Au2PdCuIn2 (P-4m2)

This crystal was built from Au2AgCuIn2 (P-4m2; itself made from AuIn2 by substitution) by replacing Ag by Pd.

Structure relaxed by r2SCAN in our DFT code. Relaxed separately: the hybrid HSE06 (our DFT code), PBEsol (our DFT code) and the machine-learned potential SevenNet-l3i5.

Computing times, on virtual CPUs of a shared AMD EPYC server
Method | k-points | One run
r2SCAN (our DFT code) | 10×10×6 | 92 s on 1 CPU
r2SCAN (VASP) | 10×10×6 | not given
PBEsol (our DFT code) | 10×10×6 | 52 s on 1 CPU
r2SCAN-L (VASP) | 10×10×6 | not given
r2SCAN+SOC (our DFT code) | 10×10×6 | 1.9 min on 2 CPUs
HSE06 (our DFT code) | 8×8×5 | 68 s on 6 CPUs
SevenNet-l3i5 | n/a | under 1 s on 1 CPU
One run is the wall time to compute the 6-atom cell from scratch, at fixed geometry with those k-points, plus any analysis of its bands, orbitals and charges, which differs between methods.

A machine-learned potential finds that this structure, once disturbed, distorts and gains at least 70 meV per atom. HSE06 tends to make a metal's bands too wide and its moments too large, so a GGA is often nearer to measurement. The density of states is a broadened average over interpolated bands, and can be 20% or more from the value at the Fermi level itself.

Property | r2SCAN | HSE06 | PBEsol | SevenNet-l3i5
Formation energy (eV/atom) | −0.159 | −0.187 | −0.091 | −0.109
Volume per atom (Å³) | 20.04 | 20.30 | 19.61 | 20.84
Density of states at E_F (states/eV per atom) | 0.33 | 0.30 | 0.36 | n/a
Highest phonon at Γ (cm⁻¹) | n/a | 166 | 176 | 159

It has no band gap in r2SCAN. It has none in HSE06 either.

At 0 K, PBEsol finds almost no stiffness against one strain.

The crystal is tetragonal (P-4m2). Its primitive cell in fractional coordinates:
a, b, c = 3.899, 3.899, 7.909 Å; α, β, γ = 90°, 90°, 90°
Cu 0 0 0.5
Pd 0.5 0.5 0
In 0 0 0
In 0.5 0.5 0.5
Au 0.5 0 0.7406
Au 0 0.5 0.2594